Computed properties of Y2CrCo2Al (C2/m)

This crystal was built from Y2Fe3Al (R-3m) by replacing Fe by Cr, then replacing 66.7% of the Cr by Co in an ordered pattern.

How was it computed?
We optimised the atoms and lattice with plane-wave PBEsol in VASP, keeping the symmetry. We then ran r2SCAN (GPAW) and TASK (VASP) on the result. For comparison we relaxed it with the machine-learned potential PET-OMat-S.

Computing times, on virtual CPUs of a shared Intel Xeon server
Method | k-points | One run
PBEsol (VASP) | 8×8×8 | not given
r2SCAN (GPAW) | 8×8×8 | 9.2 min on 8 CPUs
TASK (VASP) | 8×8×8 | not given
PET-OMat-S | n/a | under 1 s on 1 CPU
One run is the wall time to compute the 6-atom cell from scratch, at fixed geometry with those k-points, plus any analysis of its bands, orbitals and charges, which differs between methods.

TASK is a meta-GGA for band gaps, whose exchange depends strongly on the kinetic energy density, with LDA correlation. The density of states is a broadened average over interpolated bands, and can be 20% or more from the value at the Fermi level itself. The spins were started parallel, and another order may lie lower.

What does the calculation predict?
Formation energy (eV/atom): PBEsol gives −0.124, PET-OMat-S gives −0.142
Spin moment per atom (μB): PBEsol gives 0.35, r2SCAN gives 0.74, TASK gives 0.87
Volume per atom (Å³): PBEsol gives 16.08, PET-OMat-S gives 16.93
Bulk modulus (GPa): PET-OMat-S gives 84
Density of states within 0.4 eV of E_F (states/eV per atom): PBEsol gives 1.18, r2SCAN gives 0.83, TASK gives 0.81

It has no band gap in PBEsol, and the states at the Fermi level are mainly Co d and Cr d.

What is known of its stability?
At 0 K, PET-OMat-S finds no imaginary vibration in a supercell of 48 atoms.

Where are the atoms?
The crystal is monoclinic, C2/m (No. 12), with a = 8.591 Å, b = 5.316 Å, c = 5.247 Å, β = 126.4°. Its sites are Al 2a (0, 0, 0); Cr 2c (0, 0, 1/2); Co 4e (1/4, 1/4, 0); Y 4i (0.616, 0, 0.368).